Orthorhombic VMoSe3Te from first principles

VMoSe3Te was built from NbMoSe3Te (Imm2; itself made from MoSe2 by substitution) by replacing Nb by V.

VASP relaxed the cell in r2SCAN+D3(BJ), with PBE PAW potentials (V_sv, Se, Mo_sv, Te), a 500 eV cutoff, Gaussian smearing of 0.1 eV. A copy was also relaxed with rev-vdW-DF2 (VASP).

Computing times, on virtual CPUs of a shared Intel Xeon server
Method | k-points | One run
r2SCAN+D3(BJ) (VASP) | 9×9×9 | not given
rev-vdW-DF2 (VASP) | 9×9×9 | not given
HSE06+D3(BJ) (VASP) | 5×5×5 | not given
PBEsol+DMFT (w2dynamics) | 10×10×10 | 32 min on 16 CPUs
One run is the wall time to compute the 12-atom cell from scratch, at fixed geometry with those k-points, plus any analysis of its bands, orbitals and charges, which differs between methods. DMFT's k-points and times are for primitive cells, which can have fewer atoms, and one run covers its bands and all the iterations of its loop.

r2SCAN+D3(BJ) tends to overstate a metal's moments. The density of states is a broadened average over interpolated bands, and can be 20% or more from the value at the Fermi level itself. The spins were started parallel, and another order may lie lower.

The crystal is orthorhombic (Imm2). Its primitive cell in extended XYZ format, in Å:
12
Lattice="-3.3772 0 0 0 0 -5.8388 1.6886 -13.2569 -2.9194" pbc="T T T"
Se -1.689 -8.24 -4.869
Se 0 -1.566 -3.889
Se -1.689 -11.691 -6.808
Se -1.689 -1.574 -0.979
Se 0 -5.017 -1.95
Se 0 -11.683 -3.899
V -1.689 0 -4.869
V 0 0 -1.943
Mo 0 -6.632 -3.891
Mo -1.689 -6.625 -6.811
Te -1.689 -4.75 -4.861
Te 0 -8.507 -1.942

Property | r2SCAN+D3(BJ) | rev-vdW-DF2
Formation energy (eV/atom) | −0.673 | −0.584
Spin moment per atom (μB) | 0.17 | 0.13
Volume per atom (Å³) | 21.78 | 21.51
Density of states within 0.4 eV of E_F (states/eV per atom) | 0.32 | 0.45

It has no band gap in r2SCAN+D3(BJ), and the states at the Fermi level are mainly Mo d and V d. Dynamical mean-field theory (PBEsol+DMFT in w2dynamics; U = 3.2 eV and J = 0.53 eV on Mo d; U = 4.9 eV and J = 0.64 eV on V d; a static U of 3 eV on Se p and 2 eV on Te p) describes the paramagnet at 600 K. Such results depend on U and J, and some true Mott insulators stay metals. The paramagnet is a metal whose quasiparticles are damped, so its mass enhancement is rough. It has a mass enhancement of 1.5 and no large unscreened d moment.